Relaxed structures: HfZrTiO6

In HfZrTiO6, every Ti atom was replaced by Si, V or Sn. Each began in the structure of HfZrTiO6, and the atoms and the lattice relaxed within its symmetry.

HfZrTiO6 (P3m1), unstable to distortion according to a learned potential, relaxed in PW91 (VASP):
{"group": "P3m1", "cell": {"a": 3.565, "c": 8.588}, "sites": [["Hf", "1a", 0, 0, 0.9914], ["O", "1a", 0, 0, 0.2516], ["O", "1a", 0, 0, 0.7404], ["O", "1b", "1/3", "2/3", 0.4292], ["O", "1b", "1/3", "2/3", 0.9051], ["O", "1c", "2/3", "1/3", 0.0764], ["O", "1c", "2/3", "1/3", 0.5954], ["Ti", "1b", "1/3", "2/3", 0.6686], ["Zr", "1c", "2/3", "1/3", 0.3419]]}

HfZrSiO6 (P3m1), unstable to distortion according to a learned potential, relaxed in PW91 (VASP):
{"group": "P3m1", "cell": {"a": 3.584, "c": 8.171}, "sites": [["Hf", "1a", 0, 0, 0.9802], ["O", "1a", 0, 0, 0.2607], ["O", "1a", 0, 0, 0.7259], ["O", "1b", "1/3", "2/3", 0.4515], ["O", "1b", "1/3", "2/3", 0.8842], ["O", "1c", "2/3", "1/3", 0.0673], ["O", "1c", "2/3", "1/3", 0.6084], ["Si", "1b", "1/3", "2/3", 0.668], ["Zr", "1c", "2/3", "1/3", 0.3538]]}

HfZrVO6 (P3m1), spin-polarized, unstable to distortion according to a learned potential, relaxed in PBE (GPAW):
{"group": "P3m1", "cell": {"a": 3.547, "c": 8.583}, "sites": [["Hf", "1a", 0, 0, 0.9901], ["O", "1a", 0, 0, 0.2534], ["O", "1a", 0, 0, 0.7346], ["O", "1b", "1/3", "2/3", 0.4308], ["O", "1b", "1/3", "2/3", 0.9029], ["O", "1c", "2/3", "1/3", 0.0789], ["O", "1c", "2/3", "1/3", 0.5992], ["V", "1b", "1/3", "2/3", 0.6667], ["Zr", "1c", "2/3", "1/3", 0.3435]]}

HfZrVO6 (P3m1), spin-polarized, unstable to distortion according to a learned potential, relaxed in PW91 (VASP):
{"group": "P3m1", "cell": {"a": 3.544, "c": 8.566}, "sites": [["Hf", "1a", 0, 0, 0.9893], ["O", "1a", 0, 0, 0.2518], ["O", "1a", 0, 0, 0.7354], ["O", "1b", "1/3", "2/3", 0.4316], ["O", "1b", "1/3", "2/3", 0.9032], ["O", "1c", "2/3", "1/3", 0.077], ["O", "1c", "2/3", "1/3", 0.6008], ["V", "1b", "1/3", "2/3", 0.6678], ["Zr", "1c", "2/3", "1/3", 0.3431]]}

HfZrSnO6 (P3m1), unstable to distortion according to a learned potential, relaxed in PW91 (VASP):
{"group": "P3m1", "cell": {"a": 3.575, "c": 9.04}, "sites": [["Hf", "1a", 0, 0, 0.0017], ["O", "1a", 0, 0, 0.2454], ["O", "1a", 0, 0, 0.7535], ["O", "1b", "1/3", "2/3", 0.4157], ["O", "1b", "1/3", "2/3", 0.9189], ["O", "1c", "2/3", "1/3", 0.0834], ["O", "1c", "2/3", "1/3", 0.5828], ["Sn", "1b", "1/3", "2/3", 0.6683], ["Zr", "1c", "2/3", "1/3", 0.3303]]}

HfZrSiO6 (P3m1), held on the lattice of HfZrTiO6, relaxed in PW91 (VASP):
{"group": "P3m1", "cell": {"a": 3.565, "c": 8.588}, "sites": [["Hf", "1a", 0, 0, 0.975], ["O", "1a", 0, 0, 0.2647], ["O", "1a", 0, 0, 0.7298], ["O", "1b", "1/3", "2/3", 0.4565], ["O", "1b", "1/3", "2/3", 0.879], ["O", "1c", "2/3", "1/3", 0.0635], ["O", "1c", "2/3", "1/3", 0.6051], ["Si", "1b", "1/3", "2/3", 0.6681], ["Zr", "1c", "2/3", "1/3", 0.3584]]}
